Crystal record: CuGaSiO4 (Cc)

The starting structure is that of Zn2SiO4 (I-42d), with Zn replaced by equal parts of Cu and Ga in one ordered arrangement.

How was it computed?
r2SCAN: meta-GGA DFT (our DFT code), gave the structure
HSE06: hybrid DFT (our DFT code), at the r2SCAN geometry
PBE: plane-wave DFT (our DFT code), relaxed for itself
PBE+U: local-orbital DFT (GPAW; U = 5.0 eV on Cu 3d), at the r2SCAN geometry

Computing times, on virtual CPUs of a shared Intel Xeon (Granite Rapids) server
Method | k-points | One run
r2SCAN (our DFT code) | 6×6×5 | 3 min on 2 CPUs
r2SCAN (VASP) | 6×6×5 | not given
PBE (our DFT code) | 6×6×5 | 3.3 min on 1 CPU
PBE+U (GPAW) | 6×6×5 | not given
r2SCAN+D4 (our DFT code) | 6×6×5 | 96 s on 2 CPUs
HSE06 (our DFT code) | 3×3×3 | 3.9 min on 2 CPUs
One run is the wall time to compute the 14-atom cell from scratch, at fixed geometry with those k-points, plus any analysis of its bands, orbitals and charges, which differs between methods.

Where are the atoms?
Monoclinic, Cc (No. 9), with a = 6.019 Å, b = 10.399 Å, c = 5.676 Å, β = 117.5°
O 4a (0.047, 0.2823, 0.192), 4a (0.389, 0.4492, 0.190), 4a (0.409, 0.0138, 0.356), 4a (0.143, 0.7062, 0.276)
Si 4a (0.127, 0.3795, 0.020)
Cu 4a (0.097, 0.0623, 0.058)
Ga 4a (0.413, 0.1665, 0.909)

Ga has 4 O at 1.84 to 1.96 Å; Cu has 3 O at 1.88 to 2.09 Å; Si has 4 O at 1.59 to 1.69 Å.

What does the calculation predict?
Band gap (eV): r2SCAN gives 0.94, HSE06 gives 1.81, PBE gives 0.74, PBE+U gives 0.77
Formation energy (eV/atom): r2SCAN gives −1.952, PBE gives −1.740
Volume per atom (Å³): r2SCAN gives 11.26, PBE gives 11.82
Harmonic-mean electron mass (m_e): r2SCAN gives 1.060, PBE gives 1.416
Harmonic-mean hole mass (m_e): PBE gives 3.43

In r2SCAN the gap is indirect; the valence edge is mainly Cu d and O p.

What is known of its stability?
At 0 K, the machine-learned potential SevenNet-l3i5 finds it unstable against strain.